Relaxed structures: ScInAl4N6

In ScInAl4N6, one Al atom in 12 (site 2 of 2) was replaced by Cd, Sn or Pb. All runs used one cell of 36 atoms, in which the atoms and the lattice relaxed.

ScInAl4N6 (Cm), relaxed in PBEsol (VASP):
{"group": "Cm", "cell": {"a": 5.625, "b": 9.785, "c": 5.107, "beta": 90.14}, "sites": [["Al", "4b", 0.1629, 0.171, 0.4913], ["Al", "4b", 0.338, 0.3286, 0.9901], ["In", "2a", 0.1748, 0.5, 0.4824], ["N", "2a", 0.1941, 0.5, 0.9115], ["N", "2a", 0.2972, 0, 0.3943], ["N", "4b", 0.1538, 0.181, 0.8625], ["N", "4b", 0.35, 0.3155, 0.361], ["Sc", "2a", 0.3244, 0, 0.9781]]}

Cd substituting for Al (site 2 of 2) in ScInAl4N6 (Cm), 1 in 12, spin-polarized, relaxed in PBEsol (VASP):
36
Lattice="2.8296 -4.9321 5.1352 2.8339 4.9372 5.1377 -5.6878 -0.0012 5.1497" pbc="T T T"
N -1.682 0.011 3.103
N 0.834 -1.802 3.304
N 0.847 1.819 3.294
Al 0.955 -1.638 5.196
Sc -1.872 -0.003 5.229
Al 0.909 1.695 5.207
N -3.985 -0.006 5.596
N 1.77 0.032 5.585
N 1.972 -3.104 5.848
N -0.895 1.727 5.833
N 1.928 3.18 5.82
N -0.755 -1.56 5.924
Al -0.989 1.661 7.729
Al 1.927 3.293 7.715
Al 1.908 -3.235 7.751
Al -0.928 -1.653 7.792
In -3.851 0.004 7.805
In 1.866 -0.041 7.78
N 0.842 1.814 8.148
N -1.727 0.007 8.29
N 3.988 -0.013 8.257
N -2.006 -3.108 8.406
N 0.844 -1.824 8.443
N -2.002 3.102 8.426
Al -1.938 -3.237 10.329
Al 0.907 -1.749 10.342
Al -1.985 3.259 10.325
Sc -1.857 -0.009 10.414
Sc 3.844 0.025 10.391
Cd 0.91 1.691 10.379
N 1.862 -0.22 10.8
N -0.875 -1.813 10.997
N -1.138 1.788 11.066
Al -0.946 -1.697 12.901
Al -0.978 1.692 12.931
In 1.837 -0.015 12.96

Sn substituting for Al (site 2 of 2) in ScInAl4N6 (Cm), 1 in 12, relaxed in PBEsol (VASP):
36
Lattice="2.8292 -4.9333 5.1673 2.832 4.934 5.1665 -5.6845 -0.002 5.1796" pbc="T T T"
N -1.654 0.004 3.139
N 0.818 -1.833 3.327
N 0.842 1.835 3.304
Al 0.945 -1.668 5.213
Sc -1.86 0.032 5.249
Al 0.905 1.697 5.206
N -3.955 -0.005 5.61
N 1.738 0.012 5.597
N 1.96 -3.131 5.883
N -0.893 1.762 5.865
N 1.945 3.161 5.86
N -0.815 -1.663 5.954
Al 1.923 3.276 7.75
Al 1.911 -3.241 7.796
In 1.859 -0.038 7.795
Al -0.974 1.676 7.757
Al -0.926 -1.656 7.862
In -3.848 -0.002 7.853
N -1.692 0.014 8.345
N 3.997 -0.017 8.318
N 0.831 1.831 8.313
N -2.01 -3.096 8.472
N 0.842 -1.835 8.491
N -2.007 3.081 8.484
Al -1.936 -3.239 10.392
Al 0.898 -1.731 10.388
Sc -1.888 -0.023 10.449
Sc 3.86 -0.001 10.435
Sn 0.906 1.683 10.387
Al -1.974 3.258 10.376
N 1.803 -0.122 10.875
N -0.888 -1.791 11.057
N -1.031 1.786 11.126
Al -0.941 -1.698 12.972
Al -0.973 1.681 13.031
In 1.847 -0.024 13.09

Pb substituting for Al (site 2 of 2) in ScInAl4N6 (Cm), 1 in 12, spin-polarized, relaxed in PBEsol (VASP):
36
Lattice="2.8343 -4.9378 5.1995 2.8375 4.9344 5.1946 -5.6918 -0.0045 5.2081" pbc="T T T"
N -1.67 0 3.147
N 0.851 1.817 3.329
N 0.814 -1.807 3.361
Al 0.965 -1.638 5.254
Sc -1.866 0.008 5.267
Al 0.905 1.698 5.255
N 1.773 0.027 5.621
N -3.979 -0.011 5.668
N 1.973 -3.107 5.931
N -0.912 1.714 5.871
N 1.933 3.191 5.861
N -0.733 -1.537 6.052
Al 1.914 -3.242 7.85
In 1.876 -0.058 7.803
Al -0.978 1.657 7.765
Al 1.929 3.276 7.754
Al -0.918 -1.64 7.922
In -3.852 -0.005 7.895
N 0.852 1.795 8.173
N -1.722 0.02 8.404
N 3.986 -0.028 8.376
N -2.009 -3.109 8.524
N -1.99 3.083 8.53
N 0.857 -1.819 8.56
Pb 0.908 1.68 10.434
Al -1.997 3.26 10.432
Al -1.935 -3.243 10.463
Al 0.909 -1.768 10.46
Sc -1.882 -0.022 10.517
Sc 3.868 0.008 10.502
N 1.891 -0.264 11
N -0.875 -1.808 11.135
N -1.186 1.783 11.251
Al -0.937 -1.708 13.056
Al -0.996 1.679 13.119
In 1.853 -0.031 13.153
